Relaxed structures: MgTl2MnF6

In MgTl2MnF6, one F atom in 18 was replaced by O, S or Cl. All runs used one cell of 30 atoms, in which the atoms and the lattice relaxed.

MgTl2MnF6 (Fm-3m), spin-polarized, relaxed in r2SCAN:
{"group": "Fm-3m", "cell": {"a": 8.307}, "sites": [["F", "24e", 0, 0, 0.2427], ["Mg", "4a", 0, 0, 0], ["Mn", "4b", 0, 0, 0.5], ["Tl", "8c", 0.25, 0.25, 0.25]]}

MgTl2MnF6 (Fm-3m), spin-polarized, relaxed in PBEsol:
{"group": "Fm-3m", "cell": {"a": 8.288}, "sites": [["F", "24e", 0, 0, 0.2436], ["Mg", "4a", 0, 0, 0], ["Mn", "4b", 0, 0, 0.5], ["Tl", "8c", 0.25, 0.25, 0.25]]}

MgTl2MnF6 (Fm-3m), spin-polarized, relaxed in r2SCAN+rVV10:
{"group": "Fm-3m", "cell": {"a": 8.261}, "sites": [["F", "24e", 0, 0, 0.2426], ["Mg", "4a", 0, 0, 0], ["Mn", "4b", 0, 0, 0.5], ["Tl", "8c", 0.25, 0.25, 0.25]]}

MgTl2MnF6 (started in Fm-3m), spin-polarized, relaxed in HSE06:
{"group": "I4/mmm", "cell": {"a": 5.922, "c": 8.378}, "sites": [["F", "4e", 0, 0, 0.2426], ["F", "8h", 0.2426, 0.2426, 0], ["Mg", "2a", 0, 0, 0], ["Mn", "2b", 0, 0, 0.5], ["Tl", "4d", 0, 0.5, 0.25]]}

O substituting for F in MgTl2MnF6 (Fm-3m), 1 in 18, spin-polarized, relaxed in r2SCAN:
30
Lattice="0 4.1507 -4.1507 0 4.1507 4.1507 12.2823 4.1507 0" pbc="T T T"
F 0.003 4.151 -2.135
F 4.124 4.151 -2.055
Tl 2.048 6.226 -2.075
Tl 6.129 6.226 -2.075
Tl 10.257 6.226 -2.075
F 8.141 8.301 -2.003
F 0.003 2.016 0
F 4.124 2.095 0
Mn 0.006 4.151 0
F 2.132 4.151 0
Mg 4.103 4.151 0
F 6.08 4.151 0
Mn 8.204 4.151 0
F 10.316 4.151 0
F 4.124 6.206 0
F 0.003 6.286 0
F 8.141 6.299 0
Mg 0.121 8.301 0
O 2.226 8.301 0
Mn 3.965 8.301 0
F 5.992 8.301 0
Mg 8.144 8.301 0
F 10.158 8.301 0
F 8.141 10.304 0
F 8.141 8.301 2.003
F 0.003 4.151 2.135
F 4.124 4.151 2.055
Tl 2.048 6.226 2.075
Tl 6.129 6.226 2.075
Tl 10.257 6.226 2.075

O substituting for F in MgTl2MnF6 (Fm-3m), 1 in 18, spin-polarized, relaxed in PBEsol:
30
Lattice="0 4.1417 -4.1417 0 4.1417 4.1417 12.2406 4.1417 0" pbc="T T T"
F 0.003 4.142 -2.123
F 4.11 4.142 -2.054
Tl 2.044 6.213 -2.071
Tl 6.107 6.213 -2.071
Tl 10.221 6.213 -2.071
F 8.113 8.283 -2.006
F 0.003 2.019 0
F 4.11 2.087 0
Mn 0.003 4.142 0
F 2.112 4.142 0
Mg 4.089 4.142 0
F 6.07 4.142 0
Mn 8.179 4.142 0
F 10.273 4.142 0
F 4.11 6.196 0
F 0.003 6.264 0
F 8.113 6.277 0
Mg 0.124 8.283 0
O 2.222 8.283 0
Mn 3.956 8.283 0
F 5.97 8.283 0
Mg 8.112 8.283 0
F 10.131 8.283 0
F 8.113 10.29 0
F 8.113 8.283 2.006
F 0.003 4.142 2.123
F 4.11 4.142 2.054
Tl 2.044 6.213 2.071
Tl 6.107 6.213 2.071
Tl 10.221 6.213 2.071

O substituting for F in MgTl2MnF6 (Fm-3m), 1 in 18, spin-polarized, relaxed in r2SCAN+rVV10:
30
Lattice="0 4.1278 -4.1278 0 4.1278 4.1278 12.2145 4.1278 0" pbc="T T T"
F 0 4.128 -2.123
Tl 2.035 6.192 -2.064
Tl 6.099 6.192 -2.064
Tl 10.199 6.192 -2.064
F 4.104 4.128 -2.044
F 8.095 8.256 -1.992
F 0 2.005 0
F 4.104 2.084 0
Mn 0.003 4.128 0
F 2.119 4.128 0
Mg 4.082 4.128 0
F 6.048 4.128 0
Mn 8.163 4.128 0
F 10.264 4.128 0
F 4.104 6.172 0
F 0 6.251 0
F 8.095 6.263 0
Mg 0.121 8.256 0
O 2.208 8.256 0
Mn 3.946 8.256 0
F 5.966 8.256 0
Mg 8.094 8.256 0
F 10.098 8.256 0
F 8.095 10.248 0
F 4.104 4.128 2.044
F 8.095 8.256 1.992
F 0 4.128 2.123
Tl 2.035 6.192 2.064
Tl 6.099 6.192 2.064
Tl 10.199 6.192 2.064

O substituting for F in MgTl2MnF6 (Fm-3m), 1 in 18, spin-polarized, relaxed in HSE06:
30
Lattice="0 4.1813 -4.1813 0 4.1813 4.1813 12.3922 4.1813 0" pbc="T T T"
F 0.008 4.181 -2.153
F 4.155 4.181 -2.073
Tl 2.072 6.272 -2.091
Tl 6.179 6.272 -2.091
Tl 10.357 6.272 -2.091
F 8.212 8.363 -2.013
F 0.008 2.028 0
F 4.155 2.108 0
Mn 0.016 4.181 0
F 2.158 4.181 0
Mg 4.138 4.181 0
F 6.125 4.181 0
Mn 8.271 4.181 0
F 10.397 4.181 0
F 0.008 6.334 0
F 4.155 6.254 0
F 8.212 6.35 0
Mg 0.131 8.363 0
O 2.258 8.363 0
Mn 3.991 8.363 0
F 6.012 8.363 0
Mg 8.235 8.363 0
F 10.258 8.363 0
F 8.212 10.375 0
F 8.212 8.363 2.013
F 4.155 4.181 2.073
Tl 2.072 6.272 2.091
Tl 6.179 6.272 2.091
Tl 10.357 6.272 2.091
F 0.008 4.181 2.153

S substituting for F in MgTl2MnF6 (Fm-3m), 1 in 18, spin-polarized, relaxed in r2SCAN:
30
Lattice="0 4.0972 -4.0972 0 4.0972 4.0972 13.253 4.0972 0" pbc="T T T"
F 13.059 8.194 -2.085
F 4.611 4.097 -1.979
Tl 2.256 6.146 -2.049
Tl 6.681 6.146 -2.049
Tl 10.924 6.146 -2.049
F 8.837 8.194 -1.99
F 4.611 2.118 0
F 2.454 4.097 0
Mg 4.544 4.097 0
F 6.631 4.097 0
Mn 8.774 4.097 0
F 10.967 4.097 0
Mg 12.935 4.097 0
F 4.611 6.076 0
F 13.059 6.109 0
F 8.837 6.204 0
S 2.228 8.194 0
Mn 4.698 8.194 0
F 6.813 8.194 0
Mg 8.841 8.194 0
F 10.879 8.194 0
Mn 13.042 8.194 0
F 8.837 10.184 0
F 13.059 10.279 0
F 4.611 4.097 1.979
Tl 2.256 6.146 2.049
Tl 6.681 6.146 2.049
Tl 10.924 6.146 2.049
F 8.837 8.194 1.99
F 13.059 8.194 2.085

S substituting for F in MgTl2MnF6 (Fm-3m), 1 in 18, spin-polarized, relaxed in PBEsol:
30
Lattice="0 4.114 -4.114 0 4.114 4.114 12.9545 4.114 0" pbc="T T T"
Tl 2.167 6.171 -2.057
Tl 6.514 6.171 -2.057
Tl 10.696 6.171 -2.057
F 12.794 8.228 -2.082
F 4.527 4.114 -2.012
F 8.625 8.228 -2
F 4.527 2.102 0
F 2.332 4.114 0
Mg 4.409 4.114 0
F 6.476 4.114 0
Mn 8.569 4.114 0
F 10.718 4.114 0
Mg 12.683 4.114 0
F 4.527 6.126 0
F 12.794 6.146 0
F 8.625 6.228 0
S 2.264 8.228 0
Mn 4.505 8.228 0
F 6.542 8.228 0
Mg 8.635 8.228 0
F 10.673 8.228 0
Mn 12.84 8.228 0
F 8.625 10.228 0
F 12.794 10.31 0
F 4.527 4.114 2.012
F 8.625 8.228 2
Tl 2.167 6.171 2.057
Tl 6.514 6.171 2.057
Tl 10.696 6.171 2.057
F 12.794 8.228 2.082

S substituting for F in MgTl2MnF6 (Fm-3m), 1 in 18, spin-polarized, relaxed in r2SCAN+rVV10:
30
Lattice="0 4.0812 -4.0812 0 4.0812 4.0812 13.0901 4.0812 0" pbc="T T T"
F 12.91 8.162 -2.08
F 4.529 4.081 -1.967
Tl 2.222 6.122 -2.041
Tl 6.606 6.122 -2.041
Tl 10.813 6.122 -2.041
F 8.725 8.162 -1.982
F 4.529 2.114 0
F 2.34 4.081 0
Mg 4.47 4.081 0
F 6.536 4.081 0
Mn 8.667 4.081 0
F 10.83 4.081 0
Mg 12.784 4.081 0
F 4.529 6.048 0
F 12.91 6.082 0
F 8.725 6.181 0
S 2.201 8.162 0
Mn 4.639 8.162 0
F 6.73 8.162 0
Mg 8.754 8.162 0
F 10.773 8.162 0
Mn 12.958 8.162 0
F 8.725 10.144 0
F 12.91 10.242 0
F 4.529 4.081 1.967
Tl 2.222 6.122 2.041
Tl 6.606 6.122 2.041
Tl 10.813 6.122 2.041
F 8.725 8.162 1.982
F 12.91 8.162 2.08

Cl substituting for F in MgTl2MnF6 (Fm-3m), 1 in 18, spin-polarized, relaxed in r2SCAN:
30
Lattice="0 4.1619 -4.1619 0 4.1619 4.1619 12.9265 4.1619 0" pbc="T T T"
Tl 2.18 6.243 -2.081
Tl 6.52 6.243 -2.081
Tl 10.706 6.243 -2.081
F 12.772 8.324 -2.135
F 4.439 4.162 -2.015
F 8.617 8.324 -2.02
F 4.439 2.147 0
F 2.252 4.162 0
Mg 4.373 4.162 0
F 6.434 4.162 0
Mn 8.555 4.162 0
F 10.687 4.162 0
Mg 12.627 4.162 0
F 4.439 6.177 0
F 12.772 6.189 0
F 8.617 6.304 0
Cl 2.155 8.324 0
Mn 4.599 8.324 0
F 6.655 8.324 0
Mg 8.67 8.324 0
F 10.68 8.324 0
Mn 12.871 8.324 0
F 8.617 10.343 0
F 12.772 10.459 0
F 4.439 4.162 2.015
F 8.617 8.324 2.02
Tl 2.18 6.243 2.081
Tl 6.52 6.243 2.081
Tl 10.706 6.243 2.081
F 12.772 8.324 2.135

Cl substituting for F in MgTl2MnF6 (Fm-3m), 1 in 18, spin-polarized, relaxed in PBEsol:
30
Lattice="0 4.1476 -4.1476 0 4.1476 4.1476 12.8945 4.1476 0" pbc="T T T"
Tl 2.166 6.221 -2.074
Tl 6.496 6.221 -2.074
Tl 10.677 6.221 -2.074
F 12.749 8.295 -2.12
F 4.428 4.148 -2.016
F 8.597 8.295 -2.02
F 4.428 2.131 0
F 2.24 4.148 0
Mg 4.356 4.148 0
F 6.423 4.148 0
Mn 8.528 4.148 0
F 10.654 4.148 0
Mg 12.598 4.148 0
F 4.428 6.164 0
F 12.749 6.175 0
F 8.597 6.275 0
Cl 2.165 8.295 0
Mn 4.582 8.295 0
F 6.628 8.295 0
Mg 8.649 8.295 0
F 10.663 8.295 0
Mn 12.842 8.295 0
F 8.597 10.316 0
F 12.749 10.415 0
F 4.428 4.148 2.016
F 8.597 8.295 2.02
Tl 2.166 6.221 2.074
Tl 6.496 6.221 2.074
Tl 10.677 6.221 2.074
F 12.749 8.295 2.12

Cl substituting for F in MgTl2MnF6 (Fm-3m), 1 in 18, spin-polarized, relaxed in r2SCAN+rVV10:
30
Lattice="0 4.1397 -4.1397 0 4.1397 4.1397 12.8396 4.1397 0" pbc="T T T"
Tl 2.161 6.209 -2.07
Tl 6.474 6.209 -2.07
Tl 10.636 6.209 -2.07
F 12.69 8.279 -2.124
F 4.403 4.14 -2.005
F 8.56 8.279 -2.008
F 4.403 2.135 0
F 2.235 4.14 0
Mg 4.335 4.14 0
F 6.384 4.14 0
Mn 8.494 4.14 0
F 10.613 4.14 0
Mg 12.544 4.14 0
F 4.403 6.144 0
F 12.69 6.155 0
F 8.56 6.271 0
Cl 2.142 8.279 0
Mn 4.568 8.279 0
F 6.614 8.279 0
Mg 8.617 8.279 0
F 10.616 8.279 0
Mn 12.796 8.279 0
F 8.56 10.288 0
F 12.69 10.404 0
F 4.403 4.14 2.005
F 8.56 8.279 2.008
Tl 2.161 6.209 2.07
Tl 6.474 6.209 2.07
Tl 10.636 6.209 2.07
F 12.69 8.279 2.124

Cl substituting for F in MgTl2MnF6 (Fm-3m), 1 in 18, spin-polarized, relaxed in HSE06:
30
Lattice="0 4.1902 -4.1902 0 4.1902 4.1902 13.0846 4.1902 0" pbc="T T T"
Tl 2.218 6.285 -2.095
Tl 6.601 6.285 -2.095
Tl 10.831 6.285 -2.095
F 12.92 8.38 -2.15
F 4.506 4.19 -2.028
F 8.721 8.38 -2.033
F 4.506 2.162 0
F 2.295 4.19 0
Mg 4.441 4.19 0
F 6.526 4.19 0
Mn 8.665 4.19 0
F 10.822 4.19 0
Mg 12.772 4.19 0
F 4.506 6.218 0
F 12.92 6.231 0
F 8.721 6.348 0
Cl 2.177 8.38 0
Mn 4.654 8.38 0
F 6.73 8.38 0
Mg 8.765 8.38 0
F 10.792 8.38 0
Mn 12.999 8.38 0
F 8.721 10.413 0
F 12.92 10.53 0
F 4.506 4.19 2.028
F 8.721 8.38 2.033
Tl 2.218 6.285 2.095
Tl 6.601 6.285 2.095
Tl 10.831 6.285 2.095
F 12.92 8.38 2.15
